Relaxed structures: Ti2Mo2C3

One point defect at a time was put into Ti2Mo2C3: C vacancy (site 2 of 3); Ti vacancy (site 2 of 2); Mo-on-Ti antisite (site 2 of 2). The perfect cell has 28 atoms. Its lattice was held, and the atoms relaxed.

A neutral C vacancy (site 2 of 3) in Ti2Mo2C3 (R3m), 28-atom cell, relaxed in PBEsol (VASP):
{"group": "R3m", "cell": {"a": 6.034, "c": 29.687}, "sites": [["C", "3a", 0, 0, 0.4961], ["C", "3a", 0, 0, 0.9188], ["C", "9b", 0.0005, 0.5002, 0.0033], ["C", "9b", 0.0009, 0.5004, 0.4958], ["C", "9b", 0.002, 0.501, 0.9164], ["Mo", "3a", 0, 0, 0.2036], ["Mo", "3a", 0, 0, 0.6271], ["Mo", "9b", 0.1668, 0.3336, 0.5378], ["Mo", "9b", 0.167, 0.3341, 0.9601], ["Ti", "3a", 0, 0, 0.3743], ["Ti", "3a", 0, 0, 0.7914], ["Ti", "9b", 0.0075, 0.5037, 0.3764], ["Ti", "9b", 0.167, 0.3341, 0.1252]]}

A neutral Ti vacancy (site 2 of 2) in Ti2Mo2C3 (R3m), 28-atom cell, relaxed in PBEsol (VASP):
{"group": "R3m", "cell": {"a": 6.034, "c": 29.687}, "sites": [["C", "3a", 0, 0, 0.0044], ["C", "3a", 0, 0, 0.497], ["C", "3a", 0, 0, 0.9163], ["C", "9b", 0.0048, 0.5024, 0.4941], ["C", "9b", 0.1671, 0.3341, 0.2498], ["C", "9b", 0.1677, 0.3353, 0.3375], ["Mo", "3a", 0, 0, 0.2071], ["Mo", "3a", 0, 0, 0.6268], ["Mo", "9b", 0.0008, 0.5004, 0.6273], ["Mo", "9b", 0.1733, 0.3466, 0.536], ["Ti", "3a", 0, 0, 0.3755], ["Ti", "9b", 0.167, 0.334, 0.1261], ["Ti", "9b", 0.1681, 0.3363, 0.7095]]}

A neutral Mo-on-Ti antisite (site 2 of 2) in Ti2Mo2C3 (R3m), 28-atom cell, relaxed in PBEsol (VASP):
{"group": "R3m", "cell": {"a": 6.034, "c": 29.687}, "sites": [["C", "3a", 0, 0, 0.0038], ["C", "3a", 0, 0, 0.4956], ["C", "3a", 0, 0, 0.916], ["C", "9b", 0.0004, 0.5002, 0.916], ["C", "9b", 0.1672, 0.3345, 0.3373], ["C", "9b", 0.1685, 0.337, 0.8285], ["Mo", "3a", 0, 0, 0.2041], ["Mo", "3a", 0, 0, 0.6276], ["Mo", "3a", 0, 0, 0.7937], ["Mo", "9b", 0.0006, 0.5003, 0.6274], ["Mo", "9b", 0.0016, 0.5008, 0.2041], ["Ti", "3a", 0, 0, 0.375], ["Ti", "9b", 0.1671, 0.3342, 0.7097], ["Ti", "9b", 0.168, 0.3359, 0.1251]]}
